Relaxed structures: SrV2O6

Films of SrV2O6 with (010) faces were cut to different thicknesses. Each has the bulk's composition, and bare surfaces. Indices refer to the conventional cell of the ordered crystal (C2/m). The in-plane lattice was held at the bulk's, and all atoms relaxed.

SrV2O6 (C2/m), relaxed in r2SCAN:
{"group": "C2/m", "cell": {"a": 9.292, "b": 3.635, "c": 7.394, "beta": 109.43}, "sites": [["O", "4i", 0.0238, 0, 0.679], ["O", "4i", 0.182, 0.5, 0.1513], ["O", "4i", 0.1977, 0.5, 0.5643], ["Sr", "2a", 0, 0, 0], ["V", "4i", 0.1853, 0, 0.6303]]}

SrV2O6 (C2/m), relaxed in PBEsol:
{"group": "C2/m", "cell": {"a": 9.265, "b": 3.629, "c": 7.345, "beta": 110.31}, "sites": [["O", "4i", 0.0208, 0, 0.6777], ["O", "4i", 0.1814, 0.5, 0.151], ["O", "4i", 0.1961, 0.5, 0.5626], ["Sr", "2a", 0, 0, 0], ["V", "4i", 0.1828, 0, 0.6271]]}

SrV2O6 (C2/m), relaxed in r2SCAN+D3(BJ):
{"group": "C2/m", "cell": {"a": 9.212, "b": 3.627, "c": 7.352, "beta": 109.66}, "sites": [["O", "4i", 0.0191, 0, 0.6768], ["O", "4i", 0.1843, 0.5, 0.1508], ["O", "4i", 0.1957, 0.5, 0.5631], ["Sr", "2a", 0, 0, 0], ["V", "4i", 0.1825, 0, 0.6282]]}

The (010) surface of SrV2O6 (C2/m), 3.6 Å film, relaxed in r2SCAN:
18
Lattice="7.3955 0.0653 0 -3.1616 8.742 0 0 0 14.8145" pbc="T T F"
O 0.844 1.801 6.236
O 3.39 7.006 6.236
O 3.598 1.892 6.406
O 0.636 6.915 6.406
O 0.906 4.37 6.6
O 3.327 4.437 6.6
V 1.928 2.942 6.792
V 2.306 5.865 6.792
Sr -1.581 4.371 7.181
Sr 0 0 7.634
V 3.887 1.494 8.023
V 0.347 7.313 8.023
O 4.908 0.066 8.214
O -0.674 8.741 8.214
O 2.217 2.544 8.409
O 2.017 6.263 8.409
O 4.971 2.635 8.579
O -0.737 6.172 8.579

The (010) surface of SrV2O6 (C2/m), 3.6 Å film, relaxed in PBEsol:
18
Lattice="7.3447 -0.0002 0 -3.2169 8.6891 0 0 0 14.8145" pbc="T T F"
O 0.881 1.731 6.143
O 3.247 6.957 6.143
O 3.607 1.871 6.43
O 0.521 6.818 6.43
O 0.85 4.302 6.585
O 3.277 4.387 6.585
V 1.91 2.894 6.764
V 2.218 5.795 6.764
Sr -1.608 4.345 7.256
Sr 0 0 7.558
V 3.826 1.451 8.051
V 0.302 7.238 8.051
O 4.886 0.042 8.23
O -0.758 8.647 8.23
O 2.129 2.474 8.385
O 1.999 6.215 8.385
O 4.855 2.613 8.671
O -0.727 6.076 8.671

The (010) surface of SrV2O6 (C2/m), 3.6 Å film, relaxed in r2SCAN+D3(BJ):
18
Lattice="7.3516 0.0514 0 -3.1585 8.6538 0 0 0 14.8145" pbc="T T F"
O 0.855 1.744 6.192
O 3.338 6.962 6.192
O 3.606 1.848 6.429
O 0.587 6.857 6.429
O 0.887 4.319 6.541
O 3.306 4.386 6.541
V 1.918 2.899 6.756
V 2.275 5.806 6.756
Sr -1.579 4.327 7.16
Sr 0 0 7.654
V 3.854 1.479 8.059
V 0.339 7.226 8.059
O 4.885 0.059 8.274
O -0.692 8.646 8.274
O 2.166 2.53 8.385
O 2.027 6.175 8.385
O 4.917 2.635 8.622
O -0.724 6.071 8.622

The (010) surface of SrV2O6 (C2/m), 5.4 Å film, relaxed in r2SCAN:
27
Lattice="7.3955 0.0653 0 -3.1616 8.742 0 0 0 16.629" pbc="T T F"
O 1.082 1.933 5.697
O 3.152 6.874 5.697
O 0.954 4.448 6.332
O 3.28 4.359 6.332
Sr -1.581 4.371 6.458
V 1.879 2.945 6.652
V 2.355 5.863 6.652
O 3.504 1.988 6.851
O 0.73 6.82 6.851
Sr 0 0 8.314
O 5.092 0.235 8.314
V 4.373 1.72 8.314
O 1.273 2.567 8.314
O 5.673 2.883 8.314
O -1.44 5.924 8.314
O 2.961 6.24 8.314
V -0.139 7.087 8.314
O -0.858 8.572 8.314
O 3.504 1.988 9.778
O 0.73 6.82 9.778
V 1.879 2.945 9.977
V 2.355 5.863 9.977
Sr -1.581 4.371 10.171
O 0.954 4.448 10.297
O 3.28 4.359 10.297
O 1.082 1.933 10.932
O 3.152 6.874 10.932

The (010) surface of SrV2O6 (C2/m), 5.4 Å film, relaxed in PBEsol:
27
Lattice="7.3447 -0.0002 0 -3.2169 8.6891 0 0 0 16.629" pbc="T T F"
O 1.091 1.848 5.7
O 3.037 6.841 5.7
O 3.224 4.32 6.31
O 0.904 4.369 6.31
Sr -1.608 4.345 6.471
V 1.859 2.888 6.653
V 2.269 5.801 6.653
O 3.51 1.973 6.84
O 0.618 6.716 6.84
Sr 0 0 8.314
O 5.051 0.175 8.314
V 4.349 1.673 8.314
O 1.261 2.504 8.314
O 5.668 2.814 8.314
O -1.54 5.875 8.314
O 2.867 6.185 8.314
V -0.221 7.016 8.314
O -0.923 8.514 8.314
O 3.51 1.973 9.789
O 0.618 6.716 9.789
V 1.859 2.888 9.976
V 2.269 5.801 9.976
Sr -1.608 4.345 10.158
O 3.224 4.32 10.319
O 0.904 4.369 10.319
O 1.091 1.848 10.929
O 3.037 6.841 10.929

The (010) surface of SrV2O6 (C2/m), 5.4 Å film, relaxed in r2SCAN+D3(BJ):
27
Lattice="7.3516 0.0514 0 -3.1585 8.6538 0 0 0 16.629" pbc="T T F"
O 1.07 1.829 5.745
O 3.124 6.876 5.745
O 3.257 4.33 6.258
O 0.936 4.375 6.258
Sr -1.579 4.327 6.454
V 1.873 2.898 6.633
V 2.32 5.807 6.633
O 3.523 1.984 6.835
O 0.67 6.722 6.835
Sr 0 0 8.314
O 5.043 0.178 8.314
V 4.354 1.677 8.314
O 1.302 2.596 8.314
O 5.683 2.806 8.314
O -1.49 5.899 8.314
O 2.891 6.11 8.314
V -0.161 7.028 8.314
O -0.85 8.527 8.314
O 3.523 1.984 9.794
O 0.67 6.722 9.794
V 1.873 2.898 9.996
V 2.32 5.807 9.996
Sr -1.579 4.327 10.175
O 3.257 4.33 10.371
O 0.936 4.375 10.371
O 1.07 1.829 10.884
O 3.124 6.876 10.884

The (010) surface of SrV2O6 (C2/m), 7.3 Å film, relaxed in r2SCAN:
36
Lattice="7.3955 0.0653 0 -3.1616 8.742 0 0 0 18.4435" pbc="T T F"
O 0.924 1.731 6.295
O 0.938 4.296 6.3
O 3.296 4.512 6.3
O 3.31 7.076 6.295
O 3.635 2.027 6.506
Sr -1.581 4.371 6.51
O 0.599 6.78 6.506
V 1.976 2.925 6.708
V 2.258 5.882 6.708
Sr 0 0 7.927
O 5 0.35 8.117
O -0.766 8.458 8.117
V 4.174 1.77 8.168
V 0.06 7.038 8.168
O 2.228 2.803 8.428
O 5.353 2.963 8.374
O -1.119 5.844 8.374
O 2.006 6.004 8.428
O 3.587 1.633 10.016
O 0.647 7.174 10.016
O 0.461 1.473 10.07
O 3.772 7.334 10.07
V 1.641 2.667 10.275
O 0.815 4.087 10.327
O 3.419 4.721 10.327
V 2.593 6.141 10.275
Sr -1.581 4.371 10.516
V 3.839 1.511 11.735
V 0.395 7.296 11.735
Sr 0 0 11.934
O 2.18 2.409 11.937
O 2.054 6.398 11.937
O 4.876 0.141 12.143
O 4.891 2.705 12.148
O -0.657 6.102 12.148
O -0.643 8.667 12.143

The (010) surface of SrV2O6 (C2/m), 7.3 Å film, relaxed in PBEsol:
36
Lattice="7.3447 -0.0002 0 -3.2169 8.6891 0 0 0 18.4435" pbc="T T F"
O 0.951 1.668 6.253
O 0.892 4.232 6.281
O 3.236 4.457 6.281
O 3.177 7.021 6.253
O 3.642 2.004 6.51
Sr -1.608 4.345 6.545
O 0.486 6.685 6.51
V 1.972 2.88 6.697
V 2.156 5.809 6.697
Sr 0 0 7.899
O 4.965 0.292 8.129
O -0.837 8.397 8.129
V 4.134 1.716 8.181
V -0.006 6.973 8.181
O 2.197 2.747 8.42
O 5.315 2.903 8.41
O -1.187 5.785 8.41
O 1.931 5.941 8.42
O 0.421 1.441 10.033
O 3.54 1.597 10.024
O 0.588 7.092 10.024
O 3.706 7.248 10.033
V 1.603 2.629 10.262
O 0.771 4.052 10.314
O 3.357 4.636 10.314
V 2.525 6.06 10.262
Sr -1.608 4.345 10.544
V 3.765 1.464 11.746
V 0.363 7.225 11.746
Sr 0 0 11.898
O 2.095 2.341 11.933
O 2.033 6.348 11.933
O 4.844 0.113 12.162
O 4.785 2.677 12.19
O -0.657 6.012 12.19
O -0.716 8.576 12.162

The (010) surface of SrV2O6 (C2/m), 7.3 Å film, relaxed in r2SCAN+D3(BJ):
36
Lattice="7.3516 0.0514 0 -3.1585 8.6538 0 0 0 18.4435" pbc="T T F"
O 0.876 1.705 6.293
O 0.921 4.264 6.289
O 3.272 4.442 6.289
O 3.317 7 6.293
O 3.59 1.953 6.5
Sr -1.579 4.327 6.498
O 0.603 6.752 6.5
V 1.947 2.882 6.704
V 2.246 5.823 6.704
Sr 0 0 7.962
O 4.955 0.27 8.129
O -0.762 8.435 8.129
V 4.127 1.696 8.16
V 0.066 7.01 8.16
O 2.202 2.768 8.42
O 5.315 2.884 8.35
O -1.122 5.821 8.35
O 1.991 5.938 8.42
O 3.57 1.611 10.023
O 0.623 7.095 10.023
O 0.458 1.494 10.093
O 3.736 7.211 10.093
V 1.646 2.683 10.284
O 0.817 4.108 10.314
O 3.376 4.597 10.314
V 2.547 6.023 10.284
Sr -1.579 4.327 10.482
V 3.825 1.496 11.74
V 0.368 7.209 11.74
Sr 0 0 11.945
O 2.182 2.425 11.944
O 2.011 6.28 11.944
O 4.851 0.115 12.154
O 4.897 2.673 12.15
O -0.703 6.032 12.15
O -0.658 8.591 12.154
